Computed properties of In7AlP4As4 (Pm)

The starting structure is that of InP (F-43m), with 1/2 of the P replaced by As and 1/8 of the In replaced by Al in one ordered arrangement.

How was it computed?
Our DFT code relaxed the cell in r2SCAN, with our DFT code's soft PAW datasets, plane waves to 500 eV, Gaussian smearing of 0.02 eV. A copy was also relaxed with PBEsol (our DFT code).

Computing times, on virtual CPUs of a shared AMD EPYC server
Method | k-points | One run
r2SCAN (our DFT code) | 3×6×2 | 2.3 min on 1 CPU
r2SCAN (VASP) | 3×6×2 | not given
PBEsol (our DFT code) | 3×6×2 | 72 s on 1 CPU
revTPSS (VASP) | 3×6×2 | not given
HSE06 (our DFT code) | 2×3×1 | 1.8 min on 1 CPU
One run is the wall time to compute the 16-atom cell from scratch, at fixed geometry with those k-points, plus any analysis of its bands, orbitals and charges, which differs between methods. Semilocal runs correct the energies, forces and stresses of HSE06 (our DFT code) for a coarse k-mesh, and a single run's time leaves them out.

The formation energy's elemental references include orthorhombic P. The hardness isn't simulated, but is estimated as 0.151 times the shear modulus, by Teter's empirical rule. In tests on known covalent crystals, that was typically within 20% of the measured hardness, and at times 50% off. It leaves out the hardening of real samples by alloying, dopants and other defects.

What does the calculation predict?
Property | r2SCAN | PBEsol
Formation energy (eV/atom) | −0.402 | −0.221
Bulk modulus (GPa) | n/a | 63
Vickers hardness estimate (GPa) | n/a | 4.6
Shear modulus (GPa) | n/a | 30

The tight-binding model GFN1-xTB has no result, as it failed a test of convergence.

What is known of its stability?
At 0 K, PBEsol finds no imaginary vibration at the zone centre.

Where are the atoms?
The crystal is monoclinic (Pm). Its primitive cell in fractional coordinates:
a, b, c = 7.283, 4.206, 13.972 Å; α, β, γ = 90°, 100°, 90°
Al 0.2516 0.5 0.2559
P 0.438 0.5 0.8121
P 0.9509 0.5 0.3096
P 0.6844 0.5 0.5574
P 0.4212 0 0.3066
As 0.1887 0 0.5617
As 0.6861 0 0.0641
As 0.9374 0 0.8138
As 0.1944 0.5 0.0761
In 0.0045 0 0.0052
In 0.7434 0.5 0.7449
In 0.5011 0 0.4933
In 0.4968 0.5 0.9977
In 0.2555 0 0.7515
In 0.9951 0.5 0.4958
In 0.7507 0 0.2541